Relaxed structures: ZrTa2AlC2

In ZrTa2AlC2, every Al atom was replaced by Si or Ga. Each began in the structure of ZrTa2AlC2, and the atoms and the lattice relaxed within its symmetry.

ZrTa2AlC2 (P63mc), relaxed in PBEsol:
{"group": "P6_3mc", "cell": {"a": 3.168, "c": 19.13}, "sites": [["Al", "2a", 0, 0, 0.2546], ["C", "2b", "1/3", "2/3", 0.5648], ["C", "2b", "1/3", "2/3", 0.9302], ["Ta", "2a", 0, 0, 0.4981], ["Ta", "2b", "1/3", "2/3", 0.3705], ["Zr", "2b", "1/3", "2/3", 0.1319]]}

ZrTa2SiC2 (P63mc), relaxed in PBEsol:
{"group": "P6_3mc", "cell": {"a": 3.191, "c": 18.085}, "sites": [["C", "2b", "1/3", "2/3", 0.5675], ["C", "2b", "1/3", "2/3", 0.9267], ["Si", "2a", 0, 0, 0.2553], ["Ta", "2a", 0, 0, 0.498], ["Ta", "2b", "1/3", "2/3", 0.3632], ["Zr", "2b", "1/3", "2/3", 0.1392]]}

ZrTa2GaC2 (P63mc), relaxed in PBEsol:
{"group": "P6_3mc", "cell": {"a": 3.185, "c": 18.725}, "sites": [["C", "2b", "1/3", "2/3", 0.5661], ["C", "2b", "1/3", "2/3", 0.9289], ["Ga", "2a", 0, 0, 0.254], ["Ta", "2a", 0, 0, 0.4981], ["Ta", "2b", "1/3", "2/3", 0.369], ["Zr", "2b", "1/3", "2/3", 0.1338]]}

ZrTa2SiC2 (P63mc), held on the lattice of ZrTa2AlC2, relaxed in r2SCAN:
{"group": "P6_3mc", "cell": {"a": 3.183, "c": 19.244}, "sites": [["C", "2b", "1/3", "2/3", 0.5648], ["C", "2b", "1/3", "2/3", 0.9285], ["Si", "2a", 0, 0, 0.2562], ["Ta", "2a", 0, 0, 0.4986], ["Ta", "2b", "1/3", "2/3", 0.364], ["Zr", "2b", "1/3", "2/3", 0.1379]]}

ZrTa2SiC2 (P63mc), held on the lattice of ZrTa2AlC2, relaxed in PBEsol:
{"group": "P6_3mc", "cell": {"a": 3.168, "c": 19.13}, "sites": [["C", "2b", "1/3", "2/3", 0.5653], ["C", "2b", "1/3", "2/3", 0.9285], ["Si", "2a", 0, 0, 0.2558], ["Ta", "2a", 0, 0, 0.4985], ["Ta", "2b", "1/3", "2/3", 0.3647], ["Zr", "2b", "1/3", "2/3", 0.1373]]}
